Relaxed structures: Pd5Au2Cu

One point defect at a time was put into Pd5Au2Cu: Au-on-Cu antisite; Pd vacancy (site 1 of 3); Pd vacancy (site 3 of 3). The perfect cell has 32 atoms. Its lattice was held, and the atoms relaxed.

A neutral Au-on-Cu antisite in Pd5Au2Cu (Pbam), 32-atom cell, relaxed in r2SCAN:
{"group": "C2/m", "cell": {"a": 11.157, "b": 7.803, "c": 11.146, "beta": 90.0}, "sites": [["Au", "2c", 0, 0, 0.5], ["Au", "8j", 0.1208, 0.2558, 0.3753], ["Au", "8j", 0.1318, 0.2506, 0.8792], ["Cu", "2d", 0, 0.5, 0.5], ["Cu", "4i", 0.2497, 0, 0.0001], ["Pd", "2a", 0, 0, 0], ["Pd", "2b", 0, 0.5, 0], ["Pd", "4i", 0.0058, 0, 0.7514], ["Pd", "4i", 0.0069, 0.5, 0.7495], ["Pd", "4i", 0.2431, 0, 0.2461], ["Pd", "4i", 0.2448, 0.5, 0.2454], ["Pd", "4i", 0.248, 0.5, 0.5008], ["Pd", "8j", 0.1212, 0.2507, 0.1236], ["Pd", "8j", 0.1292, 0.2533, 0.6263]]}

A neutral Au-on-Cu antisite in Pd5Au2Cu (Pbam), 32-atom cell, relaxed in PBEsol:
{"group": "C2/m", "cell": {"a": 11.048, "b": 7.754, "c": 11.046, "beta": 90.0}, "sites": [["Au", "2c", 0, 0, 0.5], ["Au", "8j", 0.1212, 0.2555, 0.3754], ["Au", "8j", 0.1313, 0.2505, 0.8792], ["Cu", "2d", 0, 0.5, 0.5], ["Cu", "4i", 0.2497, 0, 0.0001], ["Pd", "2a", 0, 0, 0], ["Pd", "2b", 0, 0.5, 0], ["Pd", "4i", 0.0051, 0, 0.7515], ["Pd", "4i", 0.0061, 0.5, 0.7498], ["Pd", "4i", 0.2438, 0, 0.2465], ["Pd", "4i", 0.2455, 0.5, 0.246], ["Pd", "4i", 0.2481, 0.5, 0.5008], ["Pd", "8j", 0.1215, 0.2507, 0.1241], ["Pd", "8j", 0.1288, 0.2531, 0.6266]]}

A neutral Pd vacancy (site 1 of 3) in Pd5Au2Cu (Pbam), 32-atom cell, relaxed in r2SCAN:
{"group": "C2/m", "cell": {"a": 11.157, "b": 7.803, "c": 11.146, "beta": 90.0}, "sites": [["Au", "8j", 0.119, 0.2504, 0.3778], ["Au", "8j", 0.1287, 0.2433, 0.8815], ["Cu", "2c", 0, 0, 0.5], ["Cu", "2d", 0, 0.5, 0.5], ["Cu", "4i", 0.2465, 0.5, 0.9996], ["Pd", "2b", 0, 0.5, 0], ["Pd", "4i", 0.005, 0, 0.7491], ["Pd", "4i", 0.0056, 0.5, 0.75], ["Pd", "4i", 0.2445, 0.5, 0.2454], ["Pd", "4i", 0.2452, 0, 0.2463], ["Pd", "4i", 0.2499, 0, 0.5], ["Pd", "8j", 0.1212, 0.2441, 0.1232], ["Pd", "8j", 0.1282, 0.2498, 0.6257]]}

A neutral Pd vacancy (site 1 of 3) in Pd5Au2Cu (Pbam), 32-atom cell, relaxed in PBEsol:
{"group": "C2/m", "cell": {"a": 11.048, "b": 7.754, "c": 11.046, "beta": 90.0}, "sites": [["Au", "8j", 0.1196, 0.2503, 0.3778], ["Au", "8j", 0.1278, 0.2433, 0.8814], ["Cu", "2c", 0, 0, 0.5], ["Cu", "2d", 0, 0.5, 0.5], ["Cu", "4i", 0.247, 0.5, 0.9993], ["Pd", "2b", 0, 0.5, 0], ["Pd", "4i", 0.004, 0, 0.7495], ["Pd", "4i", 0.0048, 0.5, 0.7502], ["Pd", "4i", 0.2455, 0.5, 0.246], ["Pd", "4i", 0.2461, 0, 0.2465], ["Pd", "4i", 0.2499, 0, 0.4999], ["Pd", "8j", 0.122, 0.2449, 0.1237], ["Pd", "8j", 0.1279, 0.2497, 0.6262]]}

A neutral Pd vacancy (site 3 of 3) in Pd5Au2Cu (Pbam), 32-atom cell, relaxed in r2SCAN:
31
Lattice="-5.5786 0 3.9017 5.5786 0 3.9017 0 11.1456 0" pbc="T T T"
Cu -0.004 5.582 0.008
Au 1.499 1.241 1.951
Pd -1.318 1.381 1.951
Au -1.315 4.223 1.951
Pd 1.449 4.176 1.951
Pd -1.451 6.98 1.951
Au 1.299 6.972 1.951
Au -1.444 9.78 1.951
Cu -2.765 0.004 3.875
Cu 2.814 0.004 3.929
Pd -2.704 2.748 3.916
Pd 2.875 2.748 3.888
Pd -5.485 2.795 3.914
Pd 0.094 2.795 3.889
Pd -2.797 5.589 3.908
Cu -0.004 5.582 3.893
Pd 2.782 5.589 3.896
Pd -2.912 8.433 3.934
Pd -0.094 8.353 3.9
Pd 2.667 8.433 3.87
Pd 5.485 8.353 3.903
Pd -5.549 11.106 3.919
Pd 0.029 11.106 3.884
Au 1.484 1.344 5.853
Pd -1.332 1.38 5.853
Au -1.302 4.226 5.853
Pd 1.453 4.176 5.853
Au 1.307 6.933 5.853
Pd -1.465 6.986 5.853
Pd 1.335 9.748 5.853
Au -1.554 9.817 5.853

A neutral Pd vacancy (site 3 of 3) in Pd5Au2Cu (Pbam), 32-atom cell, relaxed in PBEsol:
31
Lattice="-5.5238 0 3.877 5.5238 0 3.877 0 11.0457 0" pbc="T T T"
Cu -0.003 5.531 0.009
Au 1.476 1.234 1.939
Pd -1.308 1.372 1.939
Pd 1.433 4.134 1.939
Au -1.308 4.184 1.939
Pd -1.432 6.921 1.939
Au 1.294 6.914 1.939
Au -1.42 9.693 1.939
Cu -2.741 0.002 3.85
Cu 2.783 0.002 3.904
Pd -2.684 2.727 3.891
Pd 2.84 2.727 3.863
Pd -5.438 2.767 3.889
Pd 0.086 2.767 3.865
Pd -2.769 5.538 3.884
Cu -0.003 5.531 3.868
Pd 2.755 5.538 3.87
Pd -2.873 8.35 3.903
Pd -0.084 8.281 3.877
Pd 2.651 8.35 3.851
Pd 5.439 8.281 3.877
Pd -5.498 11.009 3.89
Pd 0.026 11.009 3.864
Au 1.465 1.333 5.816
Pd -1.323 1.372 5.816
Pd 1.436 4.134 5.816
Au -1.294 4.188 5.816
Pd -1.448 6.927 5.816
Au 1.3 6.87 5.816
Au -1.535 9.726 5.816
Pd 1.324 9.657 5.816
